Crystal record: Ta4MoWCo10 (Fmmm)

Ta4MoWCo10 was modelled from Ta2WCo5 (Pmmm; itself made from TaCo3 by substitution) by replacing 50% of the W by Mo in an ordered pattern.

Method
Structure relaxed by r2SCAN in the program VASP. Relaxed separately: PBEsol (VASP), the machine-learned potential PET-OMat-S and MS-B86bl (VASP).

Computing times, on virtual CPUs of a shared Intel Xeon server
Method | k-points | One run
r2SCAN (VASP) | 6×6×6 | not given
r2SCAN (GPAW) | 6×6×6 | 49 min on 8 CPUs
PBEsol (VASP) | 6×6×6 | not given
MS-B86bl (VASP) | 6×6×6 | not given
PET-OMat-S | n/a | under 1 s on 1 CPU
One run is the wall time to compute the 16-atom cell from scratch, at fixed geometry with those k-points, plus any analysis of its bands, orbitals and charges, which differs between methods.

The properties listed below are for a state with no moment on Co. MS-B86bl is a meta-GGA “made simple”, meant for molecules on metals. The density of states is a broadened average over interpolated bands, and can be 20% or more from the value at the Fermi level itself.

Properties
Property | r2SCAN | PBEsol | PET-OMat-S | MS-B86bl
Formation energy (eV/atom) | 0.025 | −0.155 | −0.125 | −0.106
Volume per atom (Å³) | 12.53 | 12.36 | 12.86 | 12.46
Bulk modulus (GPa) | n/a | n/a | 225 | n/a
Density of states within 0.4 eV of E_F (states/eV per atom) | 0.92 | 1.04 | n/a | 0.88

It has no band gap in r2SCAN, and the states at the Fermi level are mainly Co d. The force field EAM has no result, as it relaxes the crystal to another structure.

Stability
At 0 K, PET-OMat-S finds no imaginary vibration in a supercell of 64 atoms. In r2SCAN it is unstable against its elements.

Structure
data_Ta4MoWCo10
_symmetry_space_group_name_H-M 'Fmmm'
_symmetry_Int_Tables_number 69
_cell_length_a 7.245
_cell_length_b 7.294
_cell_length_c 15.169
_cell_angle_alpha 90
_cell_angle_beta 90
_cell_angle_gamma 90
loop_
_atom_site_label
_atom_site_fract_x
_atom_site_fract_y
_atom_site_fract_z
Co1 0.2524 0 0.1309
Co2 0.25 0.25 0
Co3 0.25 0.25 0.25
Co4 0 0 0.2505
Ta1 0 0.247 0.1336
Mo1 0 0 0
W1 0 0 0.5